Relaxed structures: WVS2Se2

One point defect at a time was put into WVS2Se2: Se vacancy; W vacancy. The perfect cell has 24 atoms. Its lattice was held, and the atoms relaxed.

A neutral Se vacancy in WVS2Se2 (P-6m2), 24-atom cell, spin-polarized, relaxed in PBE+D3(BJ) (VASP):
{"group": "P3m1", "cell": {"a": 6.434, "c": 12.102}, "sites": [["S", "1b", "1/3", "2/3", 0.3798], ["S", "1b", "1/3", "2/3", 0.621], ["S", "3d", 0.3333, 0.1667, 0.6209], ["S", "3d", 0.3336, 0.1668, 0.3799], ["Se", "1a", 0, 0, 0.148], ["Se", "3d", 0.5001, 0.0001, 0.8592], ["Se", "3d", 0.5031, 0.0063, 0.1379], ["V", "1a", 0, 0, 0.5006], ["V", "3d", 0.5001, 0.0001, 0.5], ["W", "1b", "1/3", "2/3", 0.9991], ["W", "3d", 0.3152, 0.1576, 0.9997]]}

A neutral W vacancy in WVS2Se2 (P-6m2), 24-atom cell, spin-polarized, relaxed in PBE+D3(BJ) (VASP):
{"group": "P-6m2", "cell": {"a": 6.434, "c": 12.102}, "sites": [["S", "2g", 0, 0, 0.3802], ["S", "6n", 0.5001, 0.0002, 0.3795], ["Se", "2i", "2/3", "1/3", 0.1393], ["Se", "6n", 0.1628, 0.3256, 0.1394], ["V", "1f", "2/3", "1/3", 0.5], ["V", "3k", 0.1669, 0.3338, 0.5], ["W", "3j", 0.0051, 0.5026, 0]]}
